Relaxed structures: C6H7FO3

Hydrostatic pressure was applied to C6H7FO3. The atoms and the lattice relaxed at each pressure.

C6H7FO3 (P1), relaxed in HSE06+D3 (VASP):
17
Lattice="5.1434 0.0039 -0.023 0.8488 5.1791 -0.0163 2.2926 1.8658 5.2703" pbc="T T T"
C 1.063 1.629 0.103
H 3.829 4.311 0.128
O 1.221 0.199 0.186
C 2.63 0.157 0.231
O 3.065 2.292 1.288
C 1.606 2.226 1.413
C 3.086 0.858 1.537
H 1.169 3.178 1.703
H 4.886 5.688 1.912
C 1.898 1.143 2.459
F 6.974 5.346 2.755
H 3.811 3.609 3.254
H 2.235 1.597 3.385
C 4.305 3.783 4.21
H 4.746 4.776 4.242
O 5.33 2.784 4.383
H 7.457 3.733 5.155

C6H7FO3 (P1), relaxed in rVV10 (our DFT code):
17
Lattice="5.0897 -0.0034 -0.0172 0.8326 5.125 -0.0139 2.2717 1.8448 5.2411" pbc="T T T"
C 1.023 1.625 0.104
H 3.801 4.219 0.102
C 2.616 0.126 0.216
O 1.183 0.164 0.181
O 3.067 2.292 1.286
C 1.575 2.219 1.426
C 3.084 0.827 1.536
H 6.234 3.173 1.712
H 4.877 5.603 1.911
C 1.897 1.129 2.474
F 6.885 5.245 2.791
H 3.734 3.585 3.205
H 2.237 1.574 3.411
C 4.236 3.764 4.163
H 4.687 4.762 4.195
O 5.289 2.748 4.317
H 7.331 3.691 5.138

C6H7FO3 (P1), relaxed in r2SCAN+D3(BJ) (our DFT code):
17
Lattice="5.1098 0.0148 0.0041 0.8542 5.1321 0.0008 2.3091 1.8659 5.2455" pbc="T T T"
C 1.04 1.614 0.126
H 3.839 4.26 0.131
O 1.214 0.178 0.207
C 2.628 0.15 0.229
O 3.063 2.296 1.278
C 1.598 2.218 1.43
C 3.099 0.856 1.533
H 6.273 3.184 1.729
H 4.914 5.65 1.912
C 1.92 1.139 2.474
F 6.976 5.299 2.826
H 3.775 3.602 3.244
H 2.268 1.597 3.395
C 4.28 3.78 4.193
H 4.715 4.776 4.226
O 5.322 2.785 4.347
H 7.411 3.714 5.194

C6H7FO3 (P1), at 1 GPa, relaxed in HSE06+D3 (VASP):
17
Lattice="5.0489 0.0201 -0.0195 0.8496 5.0664 -0.0142 2.2596 1.833 5.195" pbc="T T T"
C 1.027 1.604 0.099
H 3.799 4.179 0.116
C 2.597 0.137 0.219
O 1.188 0.175 0.181
O 3.031 2.269 1.273
C 1.572 2.201 1.406
C 3.056 0.836 1.522
H 6.185 3.17 1.678
H 4.858 5.556 1.895
C 1.874 1.121 2.449
F 6.859 5.226 2.757
H 3.734 3.552 3.176
H 2.218 1.574 3.371
C 4.229 3.728 4.13
H 4.666 4.722 4.162
O 5.256 2.733 4.297
H 7.293 3.69 5.081

C6H7FO3 (P1), at 1 GPa, relaxed in rVV10 (our DFT code):
17
Lattice="5.0107 0.0102 -0.0102 0.8334 5.031 -0.0134 2.2484 1.8155 5.1827" pbc="T T T"
C 0.993 1.604 0.103
H 3.78 4.112 0.089
O 1.157 0.144 0.178
C 2.591 0.109 0.206
O 3.038 2.273 1.275
C 1.546 2.196 1.423
C 3.06 0.808 1.525
H 6.126 3.162 1.718
H 4.854 5.493 1.897
C 1.878 1.109 2.466
F 6.791 5.143 2.798
H 3.673 3.537 3.147
H 2.224 1.552 3.4
C 4.177 3.718 4.103
H 4.623 4.716 4.136
O 5.232 2.706 4.251
H 7.199 3.653 5.087

C6H7FO3 (P1), at 1 GPa, relaxed in r2SCAN+D3(BJ) (our DFT code):
17
Lattice="5.0144 0.0279 0.0064 0.8518 5.018 -0.0026 2.2736 1.8259 5.1766" pbc="T T T"
C 1.004 1.585 0.119
H 3.814 4.129 0.112
O 1.184 0.149 0.198
C 2.599 0.129 0.216
O 3.023 2.274 1.267
C 1.558 2.188 1.422
C 3.066 0.833 1.52
H 6.134 3.163 1.726
H 4.88 5.518 1.894
C 1.891 1.111 2.462
F 6.853 5.167 2.818
H 3.701 3.537 3.17
H 2.241 1.569 3.38
C 4.203 3.718 4.119
H 4.632 4.716 4.154
O 5.25 2.729 4.268
H 7.244 3.654 5.118

C6H7FO3 (P1), at 2 GPa, relaxed in HSE06+D3 (VASP):
17
Lattice="4.9774 0.0271 -0.016 0.8448 4.9868 -0.0141 2.2335 1.8063 5.142" pbc="T T T"
C 0.999 1.585 0.096
H 3.774 4.087 0.105
C 2.573 0.121 0.211
O 1.163 0.155 0.177
O 3.002 2.252 1.263
C 1.544 2.18 1.401
C 3.032 0.819 1.512
H 6.084 3.153 1.68
H 4.83 5.462 1.882
C 1.854 1.101 2.44
F 6.766 5.132 2.757
H 3.675 3.508 3.122
H 2.201 1.554 3.361
C 4.17 3.686 4.074
H 4.603 4.68 4.108
O 5.199 2.694 4.236
H 7.168 3.648 5.029

C6H7FO3 (P1), at 2 GPa, relaxed in rVV10 (our DFT code):
17
Lattice="4.9518 0.0183 -0.0067 0.8318 4.9633 -0.0137 2.2284 1.7932 5.1407" pbc="T T T"
C 0.971 1.588 0.101
H 3.762 4.034 0.08
O 1.137 0.127 0.176
C 2.572 0.097 0.2
O 3.015 2.259 1.268
C 1.523 2.179 1.419
C 3.04 0.794 1.516
H 6.042 3.15 1.719
H 4.833 5.414 1.887
C 1.862 1.094 2.459
F 6.717 5.068 2.8
H 3.628 3.499 3.105
H 2.212 1.537 3.391
C 4.131 3.682 4.06
H 4.573 4.681 4.093
O 5.187 2.673 4.204
H 7.099 3.621 5.045

C6H7FO3 (P1), at 2 GPa, relaxed in r2SCAN+D3(BJ) (our DFT code):
17
Lattice="4.9484 0.034 0.0079 0.847 4.9407 -0.0043 2.2476 1.7983 5.1291" pbc="T T T"
C 0.978 1.564 0.113
H 3.795 4.04 0.1
O 1.164 0.128 0.192
C 2.579 0.115 0.209
O 2.993 2.258 1.259
C 1.528 2.167 1.416
C 3.042 0.818 1.512
H 6.034 3.144 1.723
H 4.852 5.43 1.884
C 1.868 1.093 2.454
F 6.764 5.075 2.814
H 3.649 3.491 3.12
H 2.221 1.551 3.369
C 4.149 3.674 4.068
H 4.573 4.673 4.105
O 5.198 2.689 4.215
H 7.127 3.608 5.064

C6H7FO3 (P1), at 4 GPa, relaxed in HSE06+D3 (VASP):
17
Lattice="4.8757 0.037 -0.0106 0.8381 4.8695 -0.0158 2.1967 1.7652 5.07" pbc="T T T"
C 0.958 1.553 0.092
H 3.742 3.953 0.087
O 1.13 0.125 0.172
C 2.541 0.1 0.199
O 2.959 2.228 1.249
C 1.502 2.147 1.394
C 2.998 0.796 1.496
H 5.935 3.125 1.681
H 4.79 5.327 1.863
C 1.826 1.073 2.428
F 6.637 4.993 2.756
H 3.591 3.439 3.049
H 2.178 1.526 3.344
C 4.085 3.62 3.999
H 4.51 4.616 4.035
O 5.118 2.636 4.155
H 6.989 3.58 4.959

C6H7FO3 (P1), at 4 GPa, relaxed in rVV10 (our DFT code):
17
Lattice="4.8633 0.0271 -0.003 0.8261 4.8632 -0.0149 2.1955 1.7586 5.08" pbc="T T T"
C 0.936 1.561 0.096
H 3.736 3.921 0.065
O 1.109 0.101 0.172
C 3.37 4.942 0.176
O 2.976 2.238 1.256
C 1.485 2.151 1.412
C 3.008 0.775 1.504
H 5.912 3.127 1.718
H 4.796 5.299 1.872
C 1.835 1.071 2.447
F 6.601 4.952 2.799
H 3.558 3.439 3.044
H 2.19 1.514 3.375
C 4.059 3.626 3.997
H 4.493 4.625 4.033
O 5.117 2.623 4.137
H 6.945 3.565 4.982

C6H7FO3 (P1), at 4 GPa, relaxed in r2SCAN+D3(BJ) (our DFT code):
17
Lattice="4.8521 0.0391 0.0095 0.8364 4.832 -0.0072 2.2078 1.7579 5.0626" pbc="T T T"
C 0.94 1.532 0.105
H 3.763 3.916 0.083
O 1.133 0.098 0.185
C 2.549 0.093 0.199
O 2.948 2.235 1.248
C 1.483 2.134 1.406
C 3.006 0.796 1.499
H 5.887 3.112 1.716
H 4.805 5.306 1.869
C 1.835 1.066 2.44
F 6.63 4.942 2.807
H 3.571 3.422 3.05
H 2.191 1.524 3.352
C 4.068 3.608 3.998
H 4.483 4.608 4.038
O 5.119 2.631 4.142
H 6.955 3.535 4.987
